Relaxed structures: La6AlSb2

The outermost plane of La on both faces of a (10-10) film of La6AlSb2 was replaced by Y, Nd or Lu. The film has 9 atoms in its cell. They relaxed, at the in-plane lattice that an earlier step gave it.

A (10-10) film of La6AlSb2, about 7 Å thick (on the ordered crystal's own axes), relaxed in PBEsol (our DFT code):
9
Lattice="8.4868 0 0 0 4.4573 0 0 0 19.3356" pbc="T T F"
La 6.286 0 6.795
Sb 8.457 2.229 7.255
La 3.101 2.229 7.789
La 0.626 0 9.668
Al 4.109 0 9.668
La 6.255 2.229 9.668
La 3.101 2.229 11.547
Sb 8.457 2.229 12.08
La 6.286 0 12.54

A (10-10) film of La6AlSb2, about 7 Å thick (on the ordered crystal's own axes), relaxed in r2SCAN (VASP):
9
Lattice="8.4868 0 0 0 4.4573 0 0 0 19.3356" pbc="T T F"
La 6.307 0 6.634
Sb 8.459 2.229 7.191
La 3.107 2.229 7.738
La 0.6 0 9.668
Al 4.068 0 9.668
La 6.264 2.229 9.668
La 3.107 2.229 11.597
Sb 8.459 2.229 12.145
La 6.307 0 12.701

A (10-10) film of La6AlSb2, about 7 Å thick (on the ordered crystal's own axes), with Y for the outermost La, relaxed in PBEsol (our DFT code):
9
Lattice="8.4868 0 0 0 4.4573 0 0 0 18.7476" pbc="T T F"
Y 6.387 0 6.754
Sb 8.431 2.229 7.025
La 3.147 2.229 7.391
La 0.68 0 9.374
Al 3.99 0 9.374
La 6.078 2.229 9.374
La 3.147 2.229 11.357
Sb 8.431 2.229 11.723
Y 6.387 0 11.993

A (10-10) film of La6AlSb2, about 7 Å thick (on the ordered crystal's own axes), with Y for the outermost La, relaxed in r2SCAN (VASP):
9
Lattice="8.4868 0 0 0 4.4573 0 0 0 18.7476" pbc="T T F"
Y 6.426 0 6.6
Sb 8.46 2.229 7
La 3.183 2.229 7.23
La 0.657 0 9.374
Al 3.846 0 9.374
La 6.038 2.229 9.374
La 3.183 2.229 11.518
Sb 8.46 2.229 11.747
Y 6.426 0 12.148

A (10-10) film of La6AlSb2, about 7 Å thick (on the ordered crystal's own axes), with Nd for the outermost La, spin-polarized, relaxed in PBEsol (our DFT code):
9
Lattice="8.4868 0 0 0 4.4573 0 0 0 18.7476" pbc="T T F"
Nd 6.28 0 6.598
Sb 8.456 2.229 7.046
La 3.139 2.229 7.372
La 0.728 0 9.374
Al 4.032 0 9.374
La 6.167 2.229 9.374
La 3.139 2.229 11.376
Sb 8.456 2.229 11.702
Nd 6.28 0 12.149

A (10-10) film of La6AlSb2, about 7 Å thick (on the ordered crystal's own axes), with Lu for the outermost La, relaxed in PBEsol (our DFT code):
9
Lattice="8.4868 0 0 0 4.4573 0 0 0 18.7476" pbc="T T F"
Lu 6.405 0 6.903
Sb 8.435 2.229 7.069
La 3.197 2.229 7.299
La 0.711 0 9.374
Al 3.896 0 9.374
La 5.998 2.229 9.374
La 3.197 2.229 11.448
Sb 8.435 2.229 11.679
Lu 6.405 0 11.845

A (10-10) film of La6AlSb2, about 7 Å thick (on the ordered crystal's own axes), with Lu for the outermost La, relaxed in r2SCAN (VASP):
9
Lattice="8.4868 0 0 0 4.4573 0 0 0 18.7476" pbc="T T F"
Lu 6.432 0 6.735
Sb 8.457 2.229 7.014
La 3.209 2.229 7.173
La 0.686 0 9.374
Al 3.795 0 9.374
La 5.999 2.229 9.374
La 3.209 2.229 11.575
Sb 8.457 2.229 11.734
Lu 6.432 0 12.012
